Relaxed structures: Cs3AuC4N4

In Cs3AuC4N4, a fraction x of the Cs atoms was replaced by Rb. Every composition used one cell of 24 atoms with 6 of these sites, and the atoms and the lattice relaxed.

Cs3AuC4N4 (R3c), relaxed in HISS+SOC (our DFT code):
{"group": "R3c", "cell": {"a": 10.72, "c": 18.866}, "sites": [["Au", "6a", 0, 0, 0.0629], ["C", "6a", 0, 0, 0.1751], ["C", "18b", 0.0344, 0.1996, 0.524], ["Cs", "18b", 0.04, 0.4435, 0.0006], ["N", "6a", 0, 0, 0.2365], ["N", "18b", 0.0229, 0.4127, 0.1702]]}

Cs3AuC4N4 (R3c), relaxed in vdW-DF-C09 (SIESTA):
{"group": "R3c", "cell": {"a": 10.102, "c": 18.968}, "sites": [["Au", "6a", 0, 0, 0.0619], ["C", "6a", 0, 0, 0.1732], ["C", "18b", 0.1423, 0.4688, 0.1885], ["Cs", "18b", 0.0342, 0.406, 0.0057], ["N", "6a", 0, 0, 0.237], ["N", "18b", 0.0063, 0.3101, 0.5014]]}

Cs2RbAuC4N4 (Cc), relaxed in PBEsol (our DFT code):
{"group": "Cc", "cell": {"a": 14.297, "b": 9.865, "c": 8.624, "beta": 109.22}, "sites": [["Au", "4a", 0.3083, 0.2562, 0.4429], ["C", "4a", 0.1854, 0.1466, 0.2993], ["C", "4a", 0.2636, 0.4555, 0.4567], ["C", "4a", 0.3655, 0.1672, 0.6729], ["C", "4a", 0.4141, 0.2485, 0.322], ["Cs", "4a", 0.0625, 0.4713, 0.1064], ["Cs", "4a", 0.4709, 0.4259, 0.9268], ["N", "4a", 0.1205, 0.077, 0.2194], ["N", "4a", 0.235, 0.4323, 0.9526], ["N", "4a", 0.4032, 0.1211, 0.8049], ["N", "4a", 0.4701, 0.2409, 0.2481], ["Rb", "4a", 0.2594, 0.1345, 0.9893]]}

Cs2RbAuC4N4 (Cc), relaxed in HSE06 (our DFT code):
{"group": "Cc", "cell": {"a": 14.572, "b": 10.049, "c": 8.813, "beta": 108.74}, "sites": [["Au", "4a", 0.3078, 0.2572, 0.4437], ["C", "4a", 0.1867, 0.1433, 0.3025], ["C", "4a", 0.2609, 0.4564, 0.451], ["C", "4a", 0.3663, 0.1724, 0.6741], ["C", "4a", 0.4137, 0.2485, 0.3209], ["Cs", "4a", 0.061, 0.4735, 0.1025], ["Cs", "4a", 0.4736, 0.4281, 0.9353], ["N", "4a", 0.1245, 0.0747, 0.226], ["N", "4a", 0.2328, 0.4346, 0.9456], ["N", "4a", 0.4033, 0.1292, 0.8019], ["N", "4a", 0.468, 0.2405, 0.2488], ["Rb", "4a", 0.2599, 0.138, 0.9889]]}

Cs2RbAuC4N4 (Cc), relaxed in HISS+SOC (our DFT code):
{"group": "Cc", "cell": {"a": 14.443, "b": 9.978, "c": 8.731, "beta": 108.82}, "sites": [["Au", "4a", 0.3081, 0.2571, 0.4432], ["C", "4a", 0.1867, 0.1432, 0.3021], ["C", "4a", 0.2611, 0.4562, 0.4514], ["C", "4a", 0.3664, 0.1716, 0.6743], ["C", "4a", 0.4142, 0.2486, 0.3207], ["Cs", "4a", 0.0608, 0.474, 0.1029], ["Cs", "4a", 0.4734, 0.4272, 0.9344], ["N", "4a", 0.1239, 0.0755, 0.2254], ["N", "4a", 0.2332, 0.4349, 0.9473], ["N", "4a", 0.4028, 0.1274, 0.8021], ["N", "4a", 0.4689, 0.241, 0.2493], ["Rb", "4a", 0.2592, 0.1385, 0.9883]]}

CsRb2AuC4N4 (Cc), relaxed in PBEsol (VASP):
{"group": "Cc", "cell": {"a": 13.806, "b": 10.428, "c": 8.304, "beta": 113.11}, "sites": [["Au", "4a", 0.3096, 0.2581, 0.4472], ["C", "4a", 0.1763, 0.1529, 0.2992], ["C", "4a", 0.262, 0.4457, 0.4622], ["C", "4a", 0.3824, 0.1668, 0.6866], ["C", "4a", 0.4179, 0.2713, 0.3276], ["Cs", "4a", 0.2395, 0.1492, 0.9531], ["N", "4a", 0.1049, 0.0854, 0.2193], ["N", "4a", 0.2294, 0.4484, 0.9462], ["N", "4a", 0.4287, 0.1146, 0.8213], ["N", "4a", 0.4804, 0.2841, 0.2644], ["Rb", "4a", 0.066, 0.4389, 0.0929], ["Rb", "4a", 0.4617, 0.4249, 0.9214]]}

CsRb2AuC4N4 (Cc), relaxed in HSE06 (our DFT code):
{"group": "Cc", "cell": {"a": 14.041, "b": 10.641, "c": 8.472, "beta": 112.77}, "sites": [["Au", "4a", 0.3093, 0.258, 0.4484], ["C", "4a", 0.178, 0.1488, 0.3017], ["C", "4a", 0.259, 0.4452, 0.4571], ["C", "4a", 0.3838, 0.1706, 0.6895], ["C", "4a", 0.4184, 0.2708, 0.3271], ["Cs", "4a", 0.2386, 0.1546, 0.9517], ["N", "4a", 0.1097, 0.0825, 0.2251], ["N", "4a", 0.2263, 0.4528, 0.9402], ["N", "4a", 0.4293, 0.1212, 0.8199], ["N", "4a", 0.4787, 0.2836, 0.2649], ["Rb", "4a", 0.0632, 0.4433, 0.089], ["Rb", "4a", 0.4642, 0.4273, 0.9267]]}

CsRb5Au2C8N8 (P1), relaxed in PBEsol (VASP):
24
Lattice="5.0552 2.9644 6.0229 -5.0401 2.9598 6.0118 -0.0013 -5.9286 6.017" pbc="T T T"
Au -0.01 -0.016 1.071
C 0.014 -0.014 3.169
N 0.015 -0.012 4.351
N 1.125 -3.108 5.976
Rb -1.743 -2.048 6.023
Rb 2.615 -0.544 6.034
N -3.184 0.486 6.045
Rb -0.95 2.628 6.069
N 1.938 2.47 6.246
C 0.731 -4.158 6.348
C -3.895 1.363 6.391
C 3.071 2.671 6.513
N -1.785 -2.482 9.045
Rb -4.098 -0.36 9.006
N 3.081 -0.259 9.029
Cs 2.321 -3.423 9.115
N -1.124 2.827 9.053
Rb 1.758 3.888 9.065
C -1.089 -1.607 9.425
C 1.974 -0.128 9.417
C -0.768 1.771 9.441
Au 0.03 -0.018 10.15
C 0.045 0 12.235
N 0.068 0.027 13.416

CsRb5Au2C8N8 (P1), relaxed in HSE06 (our DFT code):
24
Lattice="5.2133 3.0289 6.0905 -5.1791 3.0317 6.0588 0.0151 -6.0787 6.0821" pbc="T T T"
Au -0.003 -0.017 1.089
C 0.02 -0.006 3.235
N 0.027 0.006 4.401
N 1.035 -3.185 6.053
Rb -1.819 -2.021 6.051
Rb 2.64 -0.625 6.08
N -3.213 0.601 6.11
Rb -0.852 2.63 6.105
N 2.088 2.454 6.313
C 0.685 -4.233 6.421
C -3.933 1.45 6.452
C 3.202 2.66 6.584
N -1.885 -2.45 9.148
Rb -4.294 -0.396 9.066
N 3.125 -0.367 9.143
Rb 1.846 4.056 9.127
Cs 2.473 -3.586 9.181
N -1.029 2.879 9.156
C -1.173 -1.607 9.522
C 2.03 -0.222 9.511
C -0.698 1.829 9.535
Au 0.043 -0.04 10.249
C 0.075 -0.011 12.377
N 0.11 0.017 13.542

Rb3AuC4N4 (R3c), relaxed in HSE06 (our DFT code):
{"group": "R3c", "cell": {"a": 10.394, "c": 18.056}, "sites": [["Au", "6a", 0, 0, 0.0605], ["C", "6a", 0, 0, 0.1789], ["C", "18b", 0.0318, 0.2067, 0.522], ["N", "6a", 0, 0, 0.2435], ["N", "18b", 0.0104, 0.3971, 0.1698], ["Rb", "18b", 0.0452, 0.4404, 0.0002]]}

Rb3AuC4N4 (R3c), relaxed in HISS+SOC (our DFT code):
{"group": "R3c", "cell": {"a": 10.328, "c": 17.881}, "sites": [["Au", "6a", 0, 0, 0.0606], ["C", "6a", 0, 0, 0.1793], ["C", "18b", 0.0324, 0.2067, 0.522], ["N", "6a", 0, 0, 0.244], ["N", "18b", 0.0106, 0.3976, 0.1697], ["Rb", "18b", 0.0466, 0.4417, 0.9999]]}
